Relaxed structures: ZrC

Superlattices of ZrC and NbC were built with (110) interfaces. Each has n planes of Zr and then n of Nb, and n was varied. Each stands free: its atoms and lattice relaxed, so the two kinds of layer share one in-plane lattice. The two pure crystals are given unstrained, in the same structure.

ZrNbC2 (P4/mmm), 1 + 1 superlattice, relaxed in PBEsol (our DFT code):
{"group": "P4/mmm", "cell": {"a": 3.225, "c": 4.535}, "sites": [["C", "1b", 0, 0, 0.5], ["C", "1c", 0.5, 0.5, 0], ["Nb", "1a", 0, 0, 0], ["Zr", "1d", 0.5, 0.5, 0.5]]}

ZrNbC2 (P4/mmm), 1 + 1 superlattice, relaxed in LDA (VASP):
{"group": "P4/mmm", "cell": {"a": 3.21, "c": 4.516}, "sites": [["C", "1b", 0, 0, 0.5], ["C", "1c", 0.5, 0.5, 0], ["Nb", "1a", 0, 0, 0], ["Zr", "1d", 0.5, 0.5, 0.5]]}

ZrNbC2 (P4/mmm), 1 + 1 superlattice, relaxed in r2SCAN (our DFT code):
{"group": "P4/mmm", "cell": {"a": 3.253, "c": 4.568}, "sites": [["C", "1b", 0, 0, 0.5], ["C", "1c", 0.5, 0.5, 0], ["Nb", "1a", 0, 0, 0], ["Zr", "1d", 0.5, 0.5, 0.5]]}
